Relaxed structures: NbW3Se2S2Te4

The amount of I in NbW3Se2S2Te4 was varied, by putting it in place of one Te atom (site 2 of 4) in cells of 24 and 12 atoms. In each cell the atoms and the lattice relaxed.

I substituting for Te (site 2 of 4) in NbW3Se2S2Te4 (Pm), 12.5% I, relaxed in PBE+D3(BJ) (VASP):
24
Lattice="-6.7729 0 0 -3.3864 5.8617 -0.0345 3.3864 0.0749 -13.0498" pbc="T T T"
Se -5.091 4.888 -11.613
Se -1.682 4.888 -11.613
S -3.386 1.923 -11.42
S 0 1.937 -11.401
W -3.386 3.879 -9.985
W 0 3.886 -9.974
W -1.702 1 -9.931
W 1.702 1 -9.931
Te -5.074 4.881 -8.081
Te -1.699 4.881 -8.081
Te -3.386 1.984 -8.018
I 0 1.971 -8.009
Te -5.077 1 -5.117
Te -1.696 1 -5.117
S -6.773 4.013 -4.816
S -3.386 4.014 -4.817
Nb -6.773 2.124 -3.275
Nb -3.386 2.128 -3.276
W -8.467 4.868 -3.295
W -5.079 4.868 -3.295
Se -6.773 4.023 -1.571
Se -3.386 4.024 -1.571
Te -5.079 1.029 -1.403
Te -1.694 1.029 -1.403

I substituting for Te (site 2 of 4) in NbW3Se2S2Te4 (Pm), 25% I, relaxed in PBE+D3(BJ) (VASP):
12
Lattice="-3.3887 0 0 0 -5.8591 0.0463 0 -0.1021 13.0354" pbc="T T T"
Se -1.694 -1.036 1.475
S 0 -4.024 1.664
W 0 -2.078 3.097
W -1.694 -4.903 3.151
Te -1.694 -1.045 4.981
I 0 -3.942 5.141
Te -1.694 -4.971 7.969
S 0 -1.958 8.253
Nb 0 -3.837 9.803
W -1.694 -1.102 9.775
Se 0 -1.939 11.506
Te -1.694 -4.932 11.674
